Relaxed structures: CoNi4

One point defect at a time was put into CoNi4: Co vacancy; Ni vacancy (next to 3 Co and 9 Ni). The perfect cell has 35 atoms. Its lattice was held, and the atoms relaxed.

A neutral Co vacancy in CoNi4 (R-3m), 35-atom cell, spin-polarized, relaxed in PBEsol:
{"group": "R-3", "cell": {"a": 6.47, "c": 30.062}, "sites": [["Co", "18f", 0.0504, 0.8094, 0.6667], ["Ni", "6c", 0, 0, 0.1999], ["Ni", "6c", 0, 0, 0.3993], ["Ni", "18f", 0.0464, 0.8084, 0.4665], ["Ni", "18f", 0.0466, 0.8082, 0.2672], ["Ni", "18f", 0.0472, 0.8112, 0.0653], ["Ni", "18f", 0.0477, 0.8098, 0.8669]]}

A neutral Ni vacancy (next to 3 Co and 9 Ni) in CoNi4 (R-3m), 35-atom cell, spin-polarized, relaxed in PBEsol:
{"group": "R3", "cell": {"a": 6.47, "c": 30.062}, "sites": [["Co", "3a", 0, 0, 0.8569], ["Co", "9b", 0.0464, 0.812, 0.5232], ["Co", "9b", 0.1419, 0.428, 0.8567], ["Ni", "3a", 0, 0, 0.0574], ["Ni", "3a", 0, 0, 0.2566], ["Ni", "3a", 0, 0, 0.6573], ["Ni", "9b", 0.0462, 0.8083, 0.9231], ["Ni", "9b", 0.0472, 0.8089, 0.7241], ["Ni", "9b", 0.0475, 0.8096, 0.324], ["Ni", "9b", 0.0511, 0.8088, 0.1242], ["Ni", "9b", 0.1423, 0.4287, 0.6573], ["Ni", "9b", 0.1426, 0.4245, 0.4575], ["Ni", "9b", 0.1427, 0.4284, 0.2567], ["Ni", "9b", 0.1452, 0.4309, 0.058]]}
